Relaxed structures: SnGeSi4

In SnGeSi4, one Si atom in 24 (site 3 of 8) was replaced by P or In. All runs used one cell of 36 atoms, in which the atoms and the lattice relaxed.

SnGeSi4 (Cm), relaxed in r2SCAN (VASP):
{"group": "Cm", "cell": {"a": 11.136, "b": 3.982, "c": 13.259, "beta": 91.6}, "sites": [["Ge", "2a", 0.4335, 0, 0.3491], ["Ge", "2a", 0.4667, 0.5, 0.8993], ["Si", "2a", 0.0161, 0, 0.4235], ["Si", "2a", 0.0386, 0, 0.0742], ["Si", "2a", 0.0679, 0.5, 0.838], ["Si", "2a", 0.0731, 0.5, 0.6604], ["Si", "2a", 0.2405, 0, 0.0362], ["Si", "2a", 0.2537, 0.5, 0.9354], ["Si", "2a", 0.2623, 0.5, 0.5778], ["Si", "2a", 0.4735, 0.5, 0.5989], ["Sn", "2a", 0.2405, 0, 0.4557], ["Sn", "2a", 0.4336, 0, 0.1516]]}

SnGeSi4 (Cm), relaxed in PBEsol (VASP):
{"group": "Cm", "cell": {"a": 11.109, "b": 3.975, "c": 13.233, "beta": 91.61}, "sites": [["Ge", "2a", 0.4339, 0, 0.3488], ["Ge", "2a", 0.4661, 0.5, 0.8984], ["Si", "2a", 0.0158, 0, 0.4242], ["Si", "2a", 0.0382, 0, 0.0734], ["Si", "2a", 0.0676, 0.5, 0.8383], ["Si", "2a", 0.0733, 0.5, 0.6606], ["Si", "2a", 0.2408, 0, 0.0359], ["Si", "2a", 0.2534, 0.5, 0.9354], ["Si", "2a", 0.2624, 0.5, 0.5784], ["Si", "2a", 0.4737, 0.5, 0.5997], ["Sn", "2a", 0.241, 0, 0.4556], ["Sn", "2a", 0.4335, 0, 0.1513]]}

P substituting for Si (site 3 of 8) in SnGeSi4 (Cm), 1 in 24, relaxed in r2SCAN (VASP):
36
Lattice="5.531 -6.0281 0.0874 -5.531 -6.0281 -0.0874 -0.2084 0 -13.1929" pbc="T T T"
Si -2.891 -8.014 -12.763
Si -2.891 -4.043 -12.763
P 2.66 -6.028 -12.74
Si -0.635 -8.043 -12.222
Si 4.868 -6.028 -12.203
Si -0.635 -4.013 -12.222
Sn 0.497 -10.063 -11.187
Sn 0.523 -6.028 -11.197
Sn 0.497 -1.993 -11.187
Ge 0.596 -10.056 -8.569
Ge 0.642 -6.028 -8.569
Ge 0.596 -2.001 -8.569
Si -0.28 -8.038 -7.616
Si -0.28 -4.019 -7.616
Si 5.25 -6.028 -7.499
Sn -2.765 -8.031 -7.219
Sn -2.765 -4.025 -7.219
Sn 2.774 -6.028 -7.095
Si -2.975 -6.028 -5.611
Si 2.554 -8.051 -5.522
Si 2.554 -4.006 -5.522
Si 0.215 -8.036 -5.276
Si -5.314 -6.028 -5.341
Si 0.215 -4.02 -5.276
Si -0.866 -10.039 -4.482
Si -0.859 -6.028 -4.49
Si -0.866 -2.017 -4.482
Si -0.766 -10.037 -2.134
Si -0.775 -6.028 -2.142
Si -0.766 -2.019 -2.134
Ge -5.18 -6.028 -1.465
Ge 0.344 -8.025 -1.324
Ge 0.344 -4.031 -1.324
Si -2.816 -6.028 -0.904
Si 2.724 -8.061 -0.792
Si 2.724 -3.995 -0.792

P substituting for Si (site 3 of 8) in SnGeSi4 (Cm), 1 in 24, relaxed in PBEsol (VASP):
36
Lattice="5.5178 -6.0208 0.089 -5.5178 -6.0208 -0.089 -0.2122 0 -13.1631" pbc="T T T"
Si -2.89 -8.003 -12.733
P 2.65 -6.021 -12.713
Si -2.89 -4.039 -12.733
Si -0.629 -8.034 -12.203
Si 4.867 -6.021 -12.194
Si -0.629 -4.007 -12.203
Sn 0.492 -10.054 -11.162
Sn 0.524 -6.021 -11.175
Sn 0.492 -1.988 -11.162
Ge 0.628 -6.021 -8.551
Ge 0.581 -10.045 -8.549
Ge 0.581 -1.996 -8.549
Si -0.284 -8.028 -7.591
Si -0.284 -4.014 -7.591
Si 5.232 -6.021 -7.467
Sn -2.771 -8.02 -7.202
Sn -2.771 -4.022 -7.202
Sn 2.753 -6.021 -7.072
Si -2.975 -6.021 -5.595
Si 2.541 -8.043 -5.505
Si 2.541 -3.998 -5.505
Si 0.206 -8.027 -5.255
Si -5.309 -6.021 -5.316
Si 0.206 -4.015 -5.255
Si -0.872 -10.027 -4.474
Si -0.863 -6.021 -4.484
Si -0.872 -2.015 -4.474
Si -0.758 -10.024 -2.128
Si -0.765 -6.021 -2.138
Si -0.758 -2.018 -2.128
Ge -5.152 -6.021 -1.489
Ge 0.354 -8.015 -1.333
Ge 0.354 -4.026 -1.333
Si -2.8 -6.021 -0.903
Si 2.725 -8.048 -0.783
Si 2.725 -3.994 -0.783

In substituting for Si (site 3 of 8) in SnGeSi4 (Cm), 1 in 24, relaxed in r2SCAN (VASP):
36
Lattice="5.615 -5.9538 0.0487 -5.615 -5.9538 -0.0487 -0.1164 0 -13.3514" pbc="T T T"
Si -2.773 -7.971 -12.925
Si -2.773 -3.936 -12.925
In 2.779 -5.954 -12.665
Si -0.528 -7.97 -12.403
Si -0.528 -3.938 -12.403
Si 5.239 -5.954 -12.262
Sn 0.772 -9.888 -11.317
Sn 0.772 -2.02 -11.317
Sn 0.476 -5.954 -11.226
Ge 0.674 -9.909 -8.689
Ge 0.674 -1.999 -8.689
Ge 0.58 -5.954 -8.634
Si -0.27 -7.954 -7.658
Si 5.356 -5.954 -7.677
Si -0.27 -3.954 -7.658
Sn -2.775 -7.949 -7.282
Sn 2.835 -5.954 -7.287
Sn -2.775 -3.958 -7.282
Si 2.615 -7.919 -5.598
Si -3.001 -5.954 -5.649
Si 2.615 -3.988 -5.598
Si -5.363 -5.954 -5.433
Si 0.252 -7.942 -5.335
Si 0.252 -3.966 -5.335
Si -0.857 -9.938 -4.541
Si -0.871 -5.954 -4.527
Si -0.857 -1.969 -4.541
Si -0.813 -9.93 -2.189
Si -0.8 -5.954 -2.17
Si -0.813 -1.977 -2.189
Ge 0.357 -7.951 -1.371
Ge -5.25 -5.954 -1.36
Ge 0.357 -3.956 -1.371
Si 2.734 -8.024 -0.962
Si 2.734 -3.884 -0.962
Si -2.849 -5.954 -0.891

In substituting for Si (site 3 of 8) in SnGeSi4 (Cm), 1 in 24, relaxed in PBEsol (VASP):
36
Lattice="5.604 -5.9346 0.0488 -5.604 -5.9346 -0.0488 -0.1166 0 -13.3294" pbc="T T T"
Si -2.772 -7.948 -12.908
Si -2.772 -3.921 -12.908
In 2.768 -5.935 -12.642
Si -0.522 -7.947 -12.396
Si -0.522 -3.923 -12.396
Si 5.227 -5.935 -12.253
Sn 0.775 -9.855 -11.3
Sn 0.775 -2.014 -11.3
Sn 0.474 -5.935 -11.211
Ge 0.669 -9.876 -8.68
Ge 0.669 -1.994 -8.68
Ge 0.571 -5.935 -8.622
Si 5.347 -5.935 -7.659
Si -0.269 -7.93 -7.634
Si -0.269 -3.939 -7.634
Sn -2.776 -7.926 -7.27
Sn 2.824 -5.935 -7.279
Sn -2.776 -3.944 -7.27
Si 2.608 -7.89 -5.583
Si -2.997 -5.935 -5.636
Si 2.608 -3.979 -5.583
Si -5.354 -5.935 -5.42
Si 0.25 -7.916 -5.314
Si 0.25 -3.954 -5.314
Si -0.859 -9.907 -4.534
Si -0.874 -5.935 -4.518
Si -0.859 -1.962 -4.534
Si -0.807 -9.9 -2.182
Si -0.801 -5.935 -2.162
Si -0.807 -1.969 -2.182
Ge 0.364 -7.925 -1.382
Ge -5.231 -5.935 -1.366
Ge 0.364 -3.944 -1.382
Si 2.734 -7.985 -0.956
Si 2.734 -3.884 -0.956
Si -2.842 -5.935 -0.885
